Magnetic moments of Ag8MnO6 (R-3)

The starting structure is that of Li8SnO6 (R-3), with Sn replaced by Mn, and Li replaced by Ag.

VASP relaxed the atoms and the lattice in PBE+U, with PBE PAW potentials (O, Mn_pv, Ag), a 520 eV cutoff, Gaussian smearing of 0.05 eV, U = 3.9 eV on Mn d and 5×5×5 k-points along the computed cell's own vectors. r2SCAN was run once at that geometry, with no U, from the same starting spins. The spins are collinear and spin–orbit coupling is left out, so no moment has an orbital part. An atom's moment is the part within a sphere round it, so the atoms' moments needn't add up to the cell's. In a test, such moments on V to Ni lay typically 0.2 to 0.4 μB from measured ordered moments.

Computing times, on virtual CPUs of a shared Intel Xeon server
Method | k-points | Work | Runs | Total CPU time
PBE+U (VASP) | 5×5×5 | 1 cell of 15 atoms, relaxed | 4 | 9.9 h
r2SCAN (VASP) | 5×5×5 | 1 cell of 15 atoms, fixed geometry | 1 | 92 min
A total includes any relaxation, mostly from another method's geometry, and further runs for band edges, spin states, other properties or references, whose cells and meshes can differ.

A machine-learned potential finds that the relaxed structure, once disturbed, distorts and gains about 6 meV per atom or more. The atoms moved far, or the cell changed much in shape, as it relaxed. So its bonds may not be those of the starting structure. In a metal, r2SCAN tends to overstate moments. The PBE+U formation energy is against the pure elements, each relaxed by the same method but with no U on Mn. It includes the fitted corrections of Wang et al. (2021) that the Materials Project uses: −0.687 eV for each O and −1.668 eV for each Mn. In a test on known compounds, such values lay typically 0.05 eV per atom from measured enthalpies, and over 0.18 in one case of ten. It doesn't show whether the crystal is stable against other compounds.

Property | Method and value
Net spin moment of the 15-atom cell | PBE+U gives 2.32 μB, r2SCAN gives 2.91 μB
Formation energy | PBE+U gives −0.526 eV/atom
Volume | PBE+U gives 13.86 Å³ per atom

In PBE+U the state given has parallel spins, and no gap or one of under 0.1 eV. Its spins started with sizes of 5 μB on Mn. The crystal was relaxed from a start with parallel spins. No other order was tried, so the true one is left open. The relaxation kept the symmetry of the atoms and their starting spins. Any distortions of under 0.02 Å were then averaged out. r2SCAN reached another spin state than PBE+U did.

The crystal is trigonal (R-3). Its 15-atom cell in JSON:
{"lattice_angstrom": [[2.7477, 1.5864, 7.9478], [-2.7477, 1.5864, 7.9478], [0.0, -3.1728, 7.9478]], "species": ["O", "O", "O", "O", "O", "O", "Mn", "Ag", "Ag", "Ag", "Ag", "Ag", "Ag", "Ag", "Ag"], "fractional": [[0.7682, 0.341, 0.0372], [0.659, 0.9628, 0.2318], [0.9628, 0.2318, 0.659], [0.2318, 0.659, 0.9628], [0.341, 0.0372, 0.7682], [0.0372, 0.7682, 0.341], [0.0, 0.0, 0.0], [0.5563, 0.2137, 0.8672], [0.2137, 0.8672, 0.5563], [0.8672, 0.5563, 0.2137], [0.4437, 0.7863, 0.1328], [0.7863, 0.1328, 0.4437], [0.1328, 0.4437, 0.7863], [0.6645, 0.6645, 0.6645], [0.3355, 0.3355, 0.3355]]}

Spin moments in μB, in the same order of atoms:
PBE+U: −0.13 −0.13 −0.13 −0.13 −0.13 −0.13 3.32 −0.01 −0.01 −0.01 −0.01 −0.01 −0.01 −0.13 −0.13
r2SCAN: −0.03 −0.03 −0.03 −0.03 −0.03 −0.03 3.00 0.00 0.00 0.00 0.00 0.00 0.00 −0.01 −0.01